Crystal record: Cd2PCl (R3m)

This crystal was derived from Cd2PI (R3m; itself made from CdTe by substitution) by replacing I by Cl.

PBE+D3(BJ): plane-wave DFT (GPAW), gave the structure
MACE-MPA-0+D3(BJ): machine-learned potential, relaxed for itself

Computing times, on virtual CPUs of a shared server
Method | k-points | One run
PBE+D3(BJ) (GPAW) | 8×8×8 | 2.5 min on 2 CPUs
r2SCAN+rVV10 (VASP) | 8×8×8 | not given
MACE-MPA-0+D3(BJ) | n/a | under 1 s on 1 CPU
One run is the wall time to compute the 4-atom cell from scratch, at fixed geometry with those k-points, plus any analysis of its bands, orbitals and charges, which differs between methods.

The formation energy's elemental references include orthorhombic P.

The crystal is trigonal (R3m). Its primitive cell in fractional coordinates:
a, b, c = 4.303, 4.303, 7.273 Å; α, β, γ = 90°, 107.21°, 120°
P 0.7317 0.8659 0.5976
Cd 0.9703 0.9852 0.9555
Cd 0.0458 0.5229 0.5686
Cl 0.7522 0.3761 0.1283

At 0 K, PBE+D3(BJ) finds no imaginary vibration at the zone centre.

Property | PBE+D3(BJ) | MACE-MPA-0+D3(BJ)
Formation energy (eV/atom) | −0.350 | −0.364
Volume per atom (Å³) | 27.40 | 27.82
Bulk modulus (GPa) | n/a | 39
Highest TO phonon at Γ (cm⁻¹) | 293 | 304

It has no band gap in PBE+D3(BJ).